MoSi2C3 (Imm2)

The starting structure is that of SiC (F-43m), with 1/3 of the Si replaced by Mo in one ordered arrangement.

Method
Quantum ESPRESSO relaxed the cell in PBE, with GBRV 1.5 ultrasoft PBE pseudopotentials, cutoffs of 40 Ry for the orbitals and 320 Ry for the density, and Gaussian smearing of 0.1 eV. A copy was also relaxed with the machine-learned potential PET-OMat-S.

Computing times, on virtual CPUs of a shared server
Method | k-points | One run
PBE (Quantum ESPRESSO) | 12×12×12 | 86 s on 4 CPUs
PET-OMat-S | n/a | under 1 s on 1 CPU
One run is the wall time to compute the 6-atom cell from scratch, at fixed geometry with those k-points, plus any analysis of its bands, orbitals and charges, which differs between methods.

The density of states is a broadened average over interpolated bands, and can be 20% or more from the value at the Fermi level itself. The formation energy's elemental references include diamond-cubic C.

Structure
The crystal is orthorhombic (Imm2). Its primitive cell in extended XYZ format, in Å:
6
Lattice="-3.0472 0 0 0 0 -4.6269 1.5236 -4.8226 -2.3135" pbc="T T T"
C 0 -1.74 -4.584
C -1.524 -3.082 -2.271
C -1.524 0 -2.496
Si -1.524 -1.615 -3.483
Si 0 -3.207 -5.797
Mo 0 0 -1.034

Stability
At 0 K, PET-OMat-S finds it unstable, with imaginary vibration in a supercell of 24 atoms (down to 93i cm⁻¹). In PBE it is unstable against its elements.

Properties
Method | Formation energy (eV/atom) | Volume per atom (Å³) | Bulk modulus (GPa) | Density of states at E_F (states/eV per atom)
PBE | 0.220 | 11.33 | n/a | 0.45
PET-OMat-S | 0.228 | 11.32 | 198 | n/a

It has no band gap in PBE, and the states at the Fermi level are mainly Mo d.